Relaxed structures: MgZnO2

Films of MgZnO2 with (110) faces were cut to different thicknesses. Each has the bulk's composition, and bare surfaces. Indices refer to the conventional cell of the ordered crystal (P4/mmm). On the cubic axes of the simpler crystal in which Mg and Zn aren't told apart, (110) is of the type {100}. The in-plane lattice was held at the bulk's, and all atoms relaxed.

The (110) surface of MgZnO2 (P4/mmm), 6.3 Å film, relaxed in LDA (VASP):
12
Lattice="4.1899 0 0 0 4.1995 0 0 0 17.1941" pbc="T T F"
O 0 0 6.508
Zn 2.095 0 6.512
Mg 0 2.1 6.53
O 2.095 2.1 6.454
Mg 0 0 8.597
O 2.095 0 8.597
O 0 2.1 8.597
Zn 2.095 2.1 8.597
O 0 0 10.687
Zn 2.095 0 10.682
Mg 0 2.1 10.664
O 2.095 2.1 10.74

The (110) surface of MgZnO2 (P4/mmm), 8.4 Å film, relaxed in LDA (VASP):
16
Lattice="4.1899 0 0 0 4.1995 0 0 0 19.2912" pbc="T T F"
O 2.095 2.1 6.445
O 0 0 6.513
Zn 2.095 0 6.518
Mg 0 2.1 6.53
Mg 0 0 8.605
O 2.095 0 8.605
O 0 2.1 8.601
Zn 2.095 2.1 8.569
O 0 0 10.69
Zn 2.095 0 10.722
Mg 0 2.1 10.686
O 2.095 2.1 10.686
Mg 0 0 12.761
O 2.095 0 12.846
O 0 2.1 12.779
Zn 2.095 2.1 12.773

The (110) surface of MgZnO2 (P4/mmm), 10.5 Å film, relaxed in LDA (VASP):
20
Lattice="4.1899 0 0 0 4.1995 0 0 0 21.3883" pbc="T T F"
O 2.095 2.1 6.443
O 0 0 6.509
Zn 2.095 0 6.509
Mg 0 2.1 6.529
Mg 0 0 8.603
O 2.095 0 8.596
O 0 2.1 8.602
Zn 2.095 2.1 8.57
O 0 0 10.694
Zn 2.095 0 10.694
Mg 0 2.1 10.694
O 2.095 2.1 10.694
Mg 0 0 12.785
O 2.095 0 12.792
O 0 2.1 12.786
Zn 2.095 2.1 12.818
O 0 0 14.879
Zn 2.095 0 14.879
Mg 0 2.1 14.859
O 2.095 2.1 14.945

The (110) surface of MgZnO2 (P4/mmm), 12.6 Å film, relaxed in LDA (VASP):
24
Lattice="4.1899 0 0 0 4.1995 0 0 0 23.4854" pbc="T T F"
O 2.095 2.1 6.439
O 0 0 6.507
Zn 2.095 0 6.508
Mg 0 2.1 6.526
Mg 0 0 8.603
O 2.095 0 8.594
O 0 2.1 8.6
Zn 2.095 2.1 8.564
O 0 0 10.695
Zn 2.095 0 10.696
Mg 0 2.1 10.693
O 2.095 2.1 10.685
Mg 0 0 12.793
O 2.095 0 12.8
O 0 2.1 12.79
Zn 2.095 2.1 12.789
O 0 0 14.885
Zn 2.095 0 14.921
Mg 0 2.1 14.883
O 2.095 2.1 14.891
Mg 0 0 16.959
O 2.095 0 17.046
O 0 2.1 16.978
Zn 2.095 2.1 16.978
